Relaxed structures: Cu2HgBr4

In Cu2HgBr4, one Hg atom in 5 was replaced by Ag, Cd or Bi. All runs used one cell of 35 atoms, in which the atoms and the lattice relaxed.

Cu2HgBr4 (I-42m), relaxed in LDA (CP2K):
{"group": "I-42m", "cell": {"a": 5.537, "c": 11.574}, "sites": [["Br", "8i", 0.2227, 0.2227, 0.131], ["Cu", "4d", 0, 0.5, 0.25], ["Hg", "2b", 0, 0, 0.5]]}

Ag substituting for Hg in Cu2HgBr4 (I-42m), 1 in 5, relaxed in r2SCAN (VASP):
{"group": "I-4", "cell": {"a": 12.631, "c": 12.001}, "sites": [["Ag", "2b", 0, 0, 0.5], ["Br", "8g", 0.0396, 0.6536, 0.6341], ["Br", "8g", 0.0468, 0.1391, 0.8645], ["Br", "8g", 0.0542, 0.1631, 0.3696], ["Br", "8g", 0.061, 0.6467, 0.1337], ["Br", "8g", 0.238, 0.2549, 0.6347], ["Cu", "2c", 0, 0.5, 0.25], ["Cu", "2d", 0, 0.5, 0.75], ["Cu", "8g", 0.0964, 0.8008, 0.2543], ["Cu", "8g", 0.1009, 0.8043, 0.7463], ["Hg", "8g", 0.101, 0.2988, 0.001]]}

Ag substituting for Hg in Cu2HgBr4 (I-42m), 1 in 5, relaxed in PBEsol (VASP):
{"group": "I-4", "cell": {"a": 12.463, "c": 11.867}, "sites": [["Ag", "2b", 0, 0, 0.5], ["Br", "8g", 0.038, 0.6542, 0.6338], ["Br", "8g", 0.0463, 0.1376, 0.8642], ["Br", "8g", 0.0537, 0.1632, 0.3705], ["Br", "8g", 0.0632, 0.646, 0.134], ["Br", "8g", 0.2372, 0.2557, 0.6347], ["Cu", "2c", 0, 0.5, 0.25], ["Cu", "2d", 0, 0.5, 0.75], ["Cu", "8g", 0.0973, 0.8004, 0.2541], ["Cu", "8g", 0.1008, 0.8042, 0.746], ["Hg", "8g", 0.1001, 0.2989, 0.001]]}

Ag substituting for Hg in Cu2HgBr4 (I-42m), 1 in 5, relaxed in LDA (CP2K):
{"group": "I-4", "cell": {"a": 12.385, "c": 11.463}, "sites": [["Ag", "2b", 0, 0, 0.5], ["Br", "8g", 0.0345, 0.6554, 0.6306], ["Br", "8g", 0.045, 0.1339, 0.8674], ["Br", "8g", 0.0547, 0.1668, 0.3733], ["Br", "8g", 0.067, 0.6448, 0.1308], ["Br", "8g", 0.2332, 0.2571, 0.6313], ["Cu", "2c", 0, 0.5, 0.25], ["Cu", "2d", 0, 0.5, 0.75], ["Cu", "8g", 0.0979, 0.8002, 0.2538], ["Cu", "8g", 0.1011, 0.8039, 0.7461], ["Hg", "8g", 0.1, 0.2988, 0.0014]]}

Cd substituting for Hg in Cu2HgBr4 (I-42m), 1 in 5, relaxed in r2SCAN (VASP):
{"group": "I-4", "cell": {"a": 12.655, "c": 12.006}, "sites": [["Br", "8g", 0.0387, 0.6526, 0.632], ["Br", "8g", 0.0464, 0.1376, 0.8642], ["Br", "8g", 0.0532, 0.1599, 0.3708], ["Br", "8g", 0.0611, 0.6477, 0.1359], ["Br", "8g", 0.2402, 0.2564, 0.6342], ["Cd", "2b", 0, 0, 0.5], ["Cu", "2c", 0, 0.5, 0.25], ["Cu", "2d", 0, 0.5, 0.75], ["Cu", "8g", 0.0977, 0.7996, 0.7467], ["Cu", "8g", 0.1017, 0.8007, 0.2536], ["Hg", "8g", 0.0984, 0.2982, 0.0001]]}

Cd substituting for Hg in Cu2HgBr4 (I-42m), 1 in 5, relaxed in PBEsol (VASP):
{"group": "I-4", "cell": {"a": 12.493, "c": 11.884}, "sites": [["Br", "8g", 0.0374, 0.6533, 0.6324], ["Br", "8g", 0.0458, 0.1363, 0.8646], ["Br", "8g", 0.0531, 0.1614, 0.3703], ["Br", "8g", 0.0623, 0.6472, 0.1358], ["Br", "8g", 0.2388, 0.2571, 0.6345], ["Cd", "2b", 0, 0, 0.5], ["Cu", "2c", 0, 0.5, 0.25], ["Cu", "2d", 0, 0.5, 0.75], ["Cu", "8g", 0.0976, 0.8004, 0.7465], ["Cu", "8g", 0.1023, 0.8007, 0.253], ["Hg", "8g", 0.0989, 0.2984, 0.0001]]}

Cd substituting for Hg in Cu2HgBr4 (I-42m), 1 in 5, relaxed in LDA (CP2K):
{"group": "I-4", "cell": {"a": 12.398, "c": 11.507}, "sites": [["Br", "8g", 0.0335, 0.6547, 0.6295], ["Br", "8g", 0.0446, 0.133, 0.8682], ["Br", "8g", 0.0546, 0.1652, 0.3726], ["Br", "8g", 0.066, 0.6457, 0.1322], ["Br", "8g", 0.2349, 0.2576, 0.6314], ["Cd", "2b", 0, 0, 0.5], ["Cu", "2c", 0, 0.5, 0.25], ["Cu", "2d", 0, 0.5, 0.75], ["Cu", "8g", 0.0983, 0.8003, 0.7473], ["Cu", "8g", 0.1014, 0.8005, 0.2522], ["Hg", "8g", 0.0993, 0.299, 0]]}

Bi substituting for Hg in Cu2HgBr4 (I-42m), 1 in 5, relaxed in r2SCAN (VASP):
{"group": "I-4", "cell": {"a": 12.636, "c": 12.373}, "sites": [["Bi", "2b", 0, 0, 0.5], ["Br", "8g", 0.0352, 0.6547, 0.6363], ["Br", "8g", 0.0444, 0.1361, 0.8673], ["Br", "8g", 0.0551, 0.1614, 0.3548], ["Br", "8g", 0.0624, 0.6453, 0.137], ["Br", "8g", 0.2358, 0.2523, 0.6345], ["Cu", "2c", 0, 0.5, 0.25], ["Cu", "2d", 0, 0.5, 0.75], ["Cu", "8g", 0.0976, 0.7913, 0.7574], ["Cu", "8g", 0.1069, 0.8, 0.2431], ["Hg", "8g", 0.0991, 0.3023, 0.9994]]}

Bi substituting for Hg in Cu2HgBr4 (I-42m), 1 in 5, relaxed in PBEsol (VASP):
{"group": "I-4", "cell": {"a": 12.479, "c": 12.191}, "sites": [["Bi", "2b", 0, 0, 0.5], ["Br", "8g", 0.0335, 0.6549, 0.6356], ["Br", "8g", 0.0443, 0.1344, 0.8675], ["Br", "8g", 0.0564, 0.1644, 0.355], ["Br", "8g", 0.0627, 0.6454, 0.1367], ["Br", "8g", 0.234, 0.2536, 0.6348], ["Cu", "2c", 0, 0.5, 0.25], ["Cu", "2d", 0, 0.5, 0.75], ["Cu", "8g", 0.0968, 0.7927, 0.7559], ["Cu", "8g", 0.1054, 0.8002, 0.245], ["Hg", "8g", 0.1005, 0.3017, 0.9992]]}

Bi substituting for Hg in Cu2HgBr4 (I-42m), 1 in 5, relaxed in LDA (CP2K) (doubtful: it relaxed to a cell whose proportions differ from the given one's by over 8%):
{"group": "I-4", "cell": {"a": 12.575, "c": 11.2}, "sites": [["Bi", "2b", 0, 0, 0.5], ["Br", "8g", 0.0361, 0.6516, 0.6259], ["Br", "8g", 0.042, 0.1264, 0.8515], ["Br", "8g", 0.0576, 0.6514, 0.1354], ["Br", "8g", 0.0639, 0.1907, 0.3841], ["Br", "8g", 0.2354, 0.2613, 0.6326], ["Cu", "2c", 0, 0.5, 0.25], ["Cu", "2d", 0, 0.5, 0.75], ["Cu", "8g", 0.0966, 0.8003, 0.2671], ["Cu", "8g", 0.1019, 0.8029, 0.733], ["Hg", "8g", 0.0996, 0.2862, 0.992]]}
